Cs2Pb2Br3I3 (Pmmm)

The starting structure is that of CsPbI3 (Pm-3m), with 1/2 of the I replaced by Br in one ordered arrangement.

We optimised the atoms and lattice with plane-wave PBEsol in our DFT code, keeping the symmetry. We then ran the hybrid HSE06@PBE (GPAW) on the result. For comparison we relaxed it with the machine-learned potential SevenNet-0 and r2SCAN (our DFT code).

Computing times, on virtual CPUs of a shared Intel Xeon (Granite Rapids) server
Method | k-points | One run
PBEsol (our DFT code) | 5×5×2 | 1.7 min on 1 CPU
r2SCAN (our DFT code) | 5×5×2 | 90 s on 1 CPU
HSE06@PBE (GPAW) | 3×3×1 | not given
SevenNet-0 | n/a | under 1 s on 1 CPU
One run is the wall time to compute the 10-atom cell from scratch, at fixed geometry with those k-points, plus any analysis of its bands, orbitals and charges, which differs between methods.

A machine-learned potential finds that this structure, once disturbed, distorts and gains at least 23 meV per atom. Spin-orbit coupling is left out of the properties listed below, though the crystal holds I and Pb. The formation energy's elemental references include the Br2 molecule and the I2 molecule.

Property | PBEsol | HSE06@PBE | SevenNet-0 | r2SCAN
Band gap (eV) | 1.11 | 1.64 | n/a | 1.64
Formation energy (eV/atom) | −1.277 | n/a | −1.275 | −1.445
Volume per atom (Å³) | 44.68 | n/a | 47.88 | 46.45
Bulk modulus (GPa) | 19 | n/a | 19 | n/a
Harmonic-mean electron mass (m_e) | 0.155 | n/a | n/a | 0.187
Harmonic-mean hole mass (m_e) | 0.12 | n/a | n/a | 0.16
Shear modulus (GPa) | 8 | n/a | 6 | n/a

In PBEsol the gap is direct; the valence edge is mainly I p, Pb s and Br p; the conduction edge is mainly Pb p.

At 0 K, PBEsol finds it unstable, with imaginary vibration at the zone centre (down to 25i cm⁻¹).

The crystal is orthorhombic (Pmmm). Its primitive cell in fractional coordinates:
a, b, c = 6.08, 5.846, 12.568 Å; α, β, γ = 90°, 90°, 90°
Br 0 0.5 0
Br 0 0.5 0.5
Br 0.5 0 0.5
I 0 0 0.7489
I 0.5 0 0
I 0 0 0.2511
Cs 0.5 0.5 0.7395
Cs 0.5 0.5 0.2605
Pb 0 0 0
Pb 0 0 0.5